Relaxed structures: Cr

In pure Cr, one Cr atom in 32 was replaced by As, Pd or Pt. All runs used one cell of 32 atoms, in which the atoms and the lattice relaxed.

As substituting for Cr in Cr (Im-3m), 1 in 32, relaxed in PBEsol:
{"group": "Fm-3m", "cell": {"a": 11.276}, "sites": [["As", "4a", 0, 0, 0], ["Cr", "4b", 0, 0, 0.5], ["Cr", "8c", 0.25, 0.25, 0.25], ["Cr", "24d", 0, 0.25, 0.25], ["Cr", "24e", 0, 0, 0.2502], ["Cr", "32f", 0.1243, 0.1243, 0.3757], ["Cr", "32f", 0.1277, 0.1277, 0.1277]]}

As substituting for Cr in Cr (Im-3m), 1 in 32, relaxed in r2SCAN:
{"group": "Fm-3m", "cell": {"a": 11.336}, "sites": [["As", "4a", 0, 0, 0], ["Cr", "4b", 0, 0, 0.5], ["Cr", "8c", 0.25, 0.25, 0.25], ["Cr", "24d", 0, 0.25, 0.25], ["Cr", "24e", 0, 0, 0.2499], ["Cr", "32f", 0.1242, 0.1242, 0.3758], ["Cr", "32f", 0.1278, 0.1278, 0.1278]]}

Pd substituting for Cr in Cr (Im-3m), 1 in 32, spin-polarized, relaxed in PBEsol (doubtful):
{"group": "Fm-3m", "cell": {"a": 11.315}, "sites": [["Cr", "4b", 0, 0, 0.5], ["Cr", "8c", 0.25, 0.25, 0.25], ["Cr", "24d", 0, 0.25, 0.25], ["Cr", "24e", 0, 0, 0.2481], ["Cr", "32f", 0.124, 0.124, 0.376], ["Cr", "32f", 0.1295, 0.1295, 0.1295], ["Pd", "4a", 0, 0, 0]]}

Pd substituting for Cr in Cr (Im-3m), 1 in 32, spin-polarized, relaxed in r2SCAN (doubtful):
{"group": "Fm-3m", "cell": {"a": 11.899}, "sites": [["Cr", "4b", 0, 0, 0.5], ["Cr", "8c", 0.25, 0.25, 0.25], ["Cr", "24d", 0, 0.25, 0.25], ["Cr", "24e", 0, 0, 0.2484], ["Cr", "32f", 0.1244, 0.1244, 0.3756], ["Cr", "32f", 0.1281, 0.1281, 0.1281], ["Pd", "4a", 0, 0, 0]]}

Pt substituting for Cr in Cr (Im-3m), 1 in 32, spin-polarized, relaxed in PBEsol (doubtful):
{"group": "Fm-3m", "cell": {"a": 11.328}, "sites": [["Cr", "4b", 0, 0, 0.5], ["Cr", "8c", 0.25, 0.25, 0.25], ["Cr", "24d", 0, 0.25, 0.25], ["Cr", "24e", 0, 0, 0.2483], ["Cr", "32f", 0.1241, 0.1241, 0.3759], ["Cr", "32f", 0.1296, 0.1296, 0.1296], ["Pt", "4a", 0, 0, 0]]}

Pt substituting for Cr in Cr (Im-3m), 1 in 32, spin-polarized, relaxed in r2SCAN (doubtful):
{"group": "Fm-3m", "cell": {"a": 11.901}, "sites": [["Cr", "4b", 0, 0, 0.5], ["Cr", "8c", 0.25, 0.25, 0.25], ["Cr", "24d", 0, 0.25, 0.25], ["Cr", "24e", 0, 0, 0.2479], ["Cr", "32f", 0.1244, 0.1244, 0.3756], ["Cr", "32f", 0.1281, 0.1281, 0.1281], ["Pt", "4a", 0, 0, 0]]}
